Relaxed structures: SnSi4C3Ge2

Biaxial strain was applied to SnSi4C3Ge2 in the (100) plane. Positive strain is tensile. Indices refer to the conventional cell of the ordered crystal (Imm2). The atoms and the rest of the lattice relaxed, so that the only stress is the imposed one.

SnSi4C3Ge2 (Imm2), -1% biaxial strain in the (100) plane, relaxed in r2SCAN+rVV10 (VASP):
{"group": "Imm2", "cell": {"a": 3.129, "b": 3.194, "c": 31.473}, "sites": [["C", "2a", 0, 0, 0.2321], ["C", "2a", 0, 0, 0.4042], ["C", "2a", 0, 0, 0.9715], ["Ge", "2a", 0, 0, 0.5668], ["Ge", "2a", 0, 0, 0.8167], ["Si", "2b", 0, 0.5, 0.3719], ["Si", "2b", 0, 0.5, 0.5067], ["Si", "2b", 0, 0.5, 0.7606], ["Si", "2b", 0, 0.5, 0.9392], ["Sn", "2b", 0, 0.5, 0.1803]]}

SnSi4C3Ge2 (Imm2), -1% biaxial strain in the (100) plane, relaxed in rev-vdW-DF2 (VASP):
{"group": "Imm2", "cell": {"a": 3.138, "b": 3.209, "c": 31.606}, "sites": [["C", "2b", 0, 0.5, 0.2311], ["C", "2b", 0, 0.5, 0.4046], ["C", "2b", 0, 0.5, 0.972], ["Ge", "2b", 0, 0.5, 0.5679], ["Ge", "2b", 0, 0.5, 0.8163], ["Si", "2a", 0, 0, 0.3725], ["Si", "2a", 0, 0, 0.5074], ["Si", "2a", 0, 0, 0.7595], ["Si", "2a", 0, 0, 0.9398], ["Sn", "2a", 0, 0, 0.1788]]}

SnSi4C3Ge2 (Imm2), -0.5% biaxial strain in the (100) plane, relaxed in r2SCAN+rVV10 (VASP):
{"group": "Imm2", "cell": {"a": 3.123, "b": 3.21, "c": 31.632}, "sites": [["C", "2a", 0, 0, 0.2326], ["C", "2a", 0, 0, 0.404], ["C", "2a", 0, 0, 0.971], ["Ge", "2a", 0, 0, 0.5659], ["Ge", "2a", 0, 0, 0.8168], ["Si", "2b", 0, 0.5, 0.3721], ["Si", "2b", 0, 0.5, 0.5061], ["Si", "2b", 0, 0.5, 0.7611], ["Si", "2b", 0, 0.5, 0.939], ["Sn", "2b", 0, 0.5, 0.1813]]}

SnSi4C3Ge2 (Imm2), -0.5% biaxial strain in the (100) plane, relaxed in rev-vdW-DF2 (VASP):
{"group": "Imm2", "cell": {"a": 3.133, "b": 3.225, "c": 31.766}, "sites": [["C", "2a", 0, 0, 0.2317], ["C", "2a", 0, 0, 0.4044], ["C", "2a", 0, 0, 0.9715], ["Ge", "2a", 0, 0, 0.567], ["Ge", "2a", 0, 0, 0.8164], ["Si", "2b", 0, 0.5, 0.3726], ["Si", "2b", 0, 0.5, 0.5067], ["Si", "2b", 0, 0.5, 0.7602], ["Si", "2b", 0, 0.5, 0.9395], ["Sn", "2b", 0, 0.5, 0.18]]}

SnSi4C3Ge2 (Imm2), +0.5% biaxial strain in the (100) plane, relaxed in r2SCAN+rVV10 (VASP):
{"group": "Imm2", "cell": {"a": 3.11, "b": 3.242, "c": 31.95}, "sites": [["C", "2a", 0, 0, 0.2337], ["C", "2a", 0, 0, 0.4037], ["C", "2a", 0, 0, 0.97], ["Ge", "2a", 0, 0, 0.5642], ["Ge", "2a", 0, 0, 0.8169], ["Si", "2b", 0, 0.5, 0.3724], ["Si", "2b", 0, 0.5, 0.505], ["Si", "2b", 0, 0.5, 0.7623], ["Si", "2b", 0, 0.5, 0.9385], ["Sn", "2b", 0, 0.5, 0.1833]]}

SnSi4C3Ge2 (Imm2), +0.5% biaxial strain in the (100) plane, relaxed in rev-vdW-DF2 (VASP):
{"group": "Imm2", "cell": {"a": 3.122, "b": 3.257, "c": 32.085}, "sites": [["C", "2a", 0, 0, 0.2329], ["C", "2a", 0, 0, 0.404], ["C", "2a", 0, 0, 0.9704], ["Ge", "2a", 0, 0, 0.5651], ["Ge", "2a", 0, 0, 0.8166], ["Si", "2b", 0, 0.5, 0.3728], ["Si", "2b", 0, 0.5, 0.5055], ["Si", "2b", 0, 0.5, 0.7616], ["Si", "2b", 0, 0.5, 0.9389], ["Sn", "2b", 0, 0.5, 0.1822]]}

SnSi4C3Ge2 (Imm2), +1% biaxial strain in the (100) plane, relaxed in r2SCAN+rVV10 (VASP):
{"group": "Imm2", "cell": {"a": 3.105, "b": 3.258, "c": 32.109}, "sites": [["C", "2a", 0, 0, 0.2344], ["C", "2a", 0, 0, 0.4035], ["C", "2a", 0, 0, 0.9695], ["Ge", "2a", 0, 0, 0.5632], ["Ge", "2a", 0, 0, 0.817], ["Si", "2b", 0, 0.5, 0.3725], ["Si", "2b", 0, 0.5, 0.5044], ["Si", "2b", 0, 0.5, 0.763], ["Si", "2b", 0, 0.5, 0.9382], ["Sn", "2b", 0, 0.5, 0.1844]]}

SnSi4C3Ge2 (Imm2), +1% biaxial strain in the (100) plane, relaxed in rev-vdW-DF2 (VASP):
{"group": "Imm2", "cell": {"a": 3.116, "b": 3.274, "c": 32.245}, "sites": [["C", "2a", 0, 0, 0.2336], ["C", "2a", 0, 0, 0.4038], ["C", "2a", 0, 0, 0.9699], ["Ge", "2a", 0, 0, 0.5641], ["Ge", "2a", 0, 0, 0.8167], ["Si", "2b", 0, 0.5, 0.373], ["Si", "2b", 0, 0.5, 0.5048], ["Si", "2b", 0, 0.5, 0.7622], ["Si", "2b", 0, 0.5, 0.9386], ["Sn", "2b", 0, 0.5, 0.1833]]}

SnSi4C3Ge2 (Imm2), +1% biaxial strain in the (100) plane, other dimensions held, relaxed in r2SCAN+rVV10 (VASP):
{"group": "Imm2", "cell": {"a": 3.116, "b": 3.258, "c": 32.109}, "sites": [["C", "2b", 0, 0.5, 0.2347], ["C", "2b", 0, 0.5, 0.4035], ["C", "2b", 0, 0.5, 0.9693], ["Ge", "2b", 0, 0.5, 0.563], ["Ge", "2b", 0, 0.5, 0.8172], ["Si", "2a", 0, 0, 0.3723], ["Si", "2a", 0, 0, 0.5041], ["Si", "2a", 0, 0, 0.7632], ["Si", "2a", 0, 0, 0.9381], ["Sn", "2a", 0, 0, 0.1847]]}

SnSi4C3Ge2 (Imm2), +1% biaxial strain in the (100) plane, other dimensions held, relaxed in rev-vdW-DF2 (VASP):
{"group": "Imm2", "cell": {"a": 3.128, "b": 3.274, "c": 32.245}, "sites": [["C", "2b", 0, 0.5, 0.2338], ["C", "2b", 0, 0.5, 0.4038], ["C", "2b", 0, 0.5, 0.9698], ["Ge", "2b", 0, 0.5, 0.564], ["Ge", "2b", 0, 0.5, 0.8169], ["Si", "2a", 0, 0, 0.3729], ["Si", "2a", 0, 0, 0.5047], ["Si", "2a", 0, 0, 0.7623], ["Si", "2a", 0, 0, 0.9385], ["Sn", "2a", 0, 0, 0.1834]]}
